Relaxed structures: Pb4CdS3Se2

Biaxial strain was applied to Pb4CdS3Se2 in the (11-20) plane. Positive strain is tensile. The atoms and the rest of the lattice relaxed, so that the only stress is the imposed one.

Pb4CdS3Se2 (R3m), relaxed in PBEsol (Quantum ESPRESSO):
{"group": "R3m", "cell": {"a": 4.16, "c": 50.818}, "sites": [["Cd", "3a", 0, 0, 0.9979], ["Pb", "3a", 0, 0, 0.2032], ["Pb", "3a", 0, 0, 0.3976], ["Pb", "3a", 0, 0, 0.6033], ["Pb", "3a", 0, 0, 0.7976], ["S", "3a", 0, 0, 0.0978], ["S", "3a", 0, 0, 0.3041], ["S", "3a", 0, 0, 0.9034], ["Se", "3a", 0, 0, 0.5006], ["Se", "3a", 0, 0, 0.6945]]}

Pb4CdS3Se2 (R3m), -0.75% biaxial strain in the (11-20) plane, relaxed in HSE06 (VASP):
{"group": "Cm", "cell": {"a": 7.226, "b": 4.237, "c": 17.204, "beta": 98.05}, "sites": [["Cd", "2a", 0.4995, 0.5, 0.9944], ["Pb", "2a", 0.1029, 0.5, 0.8098], ["Pb", "2a", 0.2018, 0, 0.6091], ["Pb", "2a", 0.2988, 0.5, 0.3932], ["Pb", "2a", 0.3985, 0, 0.1929], ["S", "2a", 0.1003, 0, 0.2936], ["S", "2a", 0.2982, 0, 0.9115], ["S", "2a", 0.4001, 0.5, 0.7095], ["Se", "2a", 0.0002, 0.5, 0.5015], ["Se", "2a", 0.1997, 0.5, 0.0843]]}

Pb4CdS3Se2 (R3m), -0.75% biaxial strain in the (11-20) plane, relaxed in PBEsol (Quantum ESPRESSO):
{"group": "Cm", "cell": {"a": 7.152, "b": 4.193, "c": 16.981, "beta": 98.07}, "sites": [["Cd", "2a", 0.4988, 0.5, 0.9939], ["Pb", "2a", 0.1023, 0.5, 0.81], ["Pb", "2a", 0.2021, 0, 0.6097], ["Pb", "2a", 0.2985, 0.5, 0.3928], ["Pb", "2a", 0.3986, 0, 0.1928], ["S", "2a", 0.0997, 0, 0.2934], ["S", "2a", 0.3001, 0, 0.9122], ["S", "2a", 0.4012, 0.5, 0.7101], ["Se", "2a", 0.0004, 0.5, 0.5016], ["Se", "2a", 0.1983, 0.5, 0.0835]]}

Pb4CdS3Se2 (R3m), -0.75% biaxial strain in the (11-20) plane, relaxed in r2SCAN (VASP):
{"group": "Cm", "cell": {"a": 7.235, "b": 4.243, "c": 17.233, "beta": 98.04}, "sites": [["Cd", "2a", 0.4992, 0.5, 0.9942], ["Pb", "2a", 0.1026, 0.5, 0.8098], ["Pb", "2a", 0.2019, 0, 0.6092], ["Pb", "2a", 0.2986, 0.5, 0.3931], ["Pb", "2a", 0.3985, 0, 0.1928], ["S", "2a", 0.1001, 0, 0.2935], ["S", "2a", 0.299, 0, 0.9118], ["S", "2a", 0.4006, 0.5, 0.7098], ["Se", "2a", 0.0003, 0.5, 0.5016], ["Se", "2a", 0.1991, 0.5, 0.084]]}

Pb4CdS3Se2 (R3m), +0.75% biaxial strain in the (11-20) plane, relaxed in HSE06 (VASP):
{"group": "Cm", "cell": {"a": 7.335, "b": 4.17, "c": 17.464, "beta": 98.05}, "sites": [["Cd", "2a", 0.0041, 0, 0.0059], ["Pb", "2a", 0.1031, 0.5, 0.8072], ["Pb", "2a", 0.2035, 0, 0.6069], ["Pb", "2a", 0.2964, 0.5, 0.3913], ["Pb", "2a", 0.3979, 0, 0.1906], ["S", "2a", 0.0929, 0, 0.2903], ["S", "2a", 0.1889, 0.5, 0.0882], ["S", "2a", 0.4043, 0.5, 0.7059], ["Se", "2a", 0.3103, 0, 0.9153], ["Se", "2a", 0.4987, 0, 0.4983]]}

Pb4CdS3Se2 (R3m), +1.5% biaxial strain in the (11-20) plane, relaxed in HSE06 (VASP):
{"group": "Cm", "cell": {"a": 7.389, "b": 4.138, "c": 17.594, "beta": 98.05}, "sites": [["Cd", "2a", 0.0257, 0, 0.9996], ["Pb", "2a", 0.1101, 0.5, 0.8033], ["Pb", "2a", 0.2016, 0, 0.6032], ["Pb", "2a", 0.2886, 0.5, 0.3883], ["Pb", "2a", 0.3939, 0, 0.1881], ["S", "2a", 0.0814, 0, 0.2948], ["S", "2a", 0.1736, 0.5, 0.0935], ["S", "2a", 0.4077, 0.5, 0.7094], ["Se", "2a", 0.3232, 0, 0.9182], ["Se", "2a", 0.4943, 0, 0.5016]]}

Pb4CdS3Se2 (R3m), +1.5% biaxial strain in the (11-20) plane, relaxed in PBEsol (Quantum ESPRESSO):
{"group": "Cm", "cell": {"a": 7.314, "b": 4.1, "c": 17.366, "beta": 98.07}, "sites": [["Cd", "2a", 0.0052, 0, 0.0058], ["Pb", "2a", 0.1042, 0.5, 0.807], ["Pb", "2a", 0.2041, 0, 0.6069], ["Pb", "2a", 0.2949, 0.5, 0.3907], ["Pb", "2a", 0.396, 0, 0.1902], ["S", "2a", 0.0914, 0, 0.2903], ["S", "2a", 0.1862, 0.5, 0.0881], ["S", "2a", 0.4058, 0.5, 0.7063], ["Se", "2a", 0.3135, 0, 0.9162], ["Se", "2a", 0.4987, 0, 0.4984]]}

Pb4CdS3Se2 (R3m), +1.5% biaxial strain in the (11-20) plane, relaxed in r2SCAN (VASP):
{"group": "Cm", "cell": {"a": 7.399, "b": 4.144, "c": 17.624, "beta": 98.04}, "sites": [["Cd", "2a", 0.0173, 0, 0.0019], ["Pb", "2a", 0.1073, 0.5, 0.8049], ["Pb", "2a", 0.2031, 0, 0.6047], ["Pb", "2a", 0.2927, 0.5, 0.3893], ["Pb", "2a", 0.3974, 0, 0.1888], ["S", "2a", 0.0848, 0, 0.293], ["S", "2a", 0.1784, 0.5, 0.0912], ["S", "2a", 0.4057, 0.5, 0.7083], ["Se", "2a", 0.318, 0, 0.9175], ["Se", "2a", 0.4952, 0, 0.5004]]}

Pb4CdS3Se2 (R3m), +1.5% biaxial strain in the (11-20) plane, other dimensions held, relaxed in HSE06 (VASP):
{"group": "Cm", "cell": {"a": 7.389, "b": 4.203, "c": 17.594, "beta": 98.05}, "sites": [["Cd", "2a", 0.0204, 0, 0.9989], ["Pb", "2a", 0.1075, 0.5, 0.8028], ["Pb", "2a", 0.1997, 0, 0.6025], ["Pb", "2a", 0.2894, 0.5, 0.3873], ["Pb", "2a", 0.3951, 0, 0.187], ["S", "2a", 0.0851, 0, 0.2954], ["S", "2a", 0.1795, 0.5, 0.094], ["S", "2a", 0.4072, 0.5, 0.7105], ["Se", "2a", 0.3205, 0, 0.9195], ["Se", "2a", 0.4957, 0, 0.5023]]}

Pb4CdS3Se2 (R3m), +1.5% biaxial strain in the (11-20) plane, other dimensions held, relaxed in r2SCAN (VASP):
{"group": "Cm", "cell": {"a": 7.399, "b": 4.209, "c": 17.624, "beta": 98.04}, "sites": [["Cd", "2a", 0.0046, 0, 0.0058], ["Pb", "2a", 0.103, 0.5, 0.8073], ["Pb", "2a", 0.2035, 0, 0.6069], ["Pb", "2a", 0.2969, 0.5, 0.3913], ["Pb", "2a", 0.3991, 0, 0.1906], ["S", "2a", 0.092, 0, 0.2903], ["S", "2a", 0.1875, 0.5, 0.0881], ["S", "2a", 0.4043, 0.5, 0.7061], ["Se", "2a", 0.3107, 0, 0.9156], ["Se", "2a", 0.4983, 0, 0.4983]]}
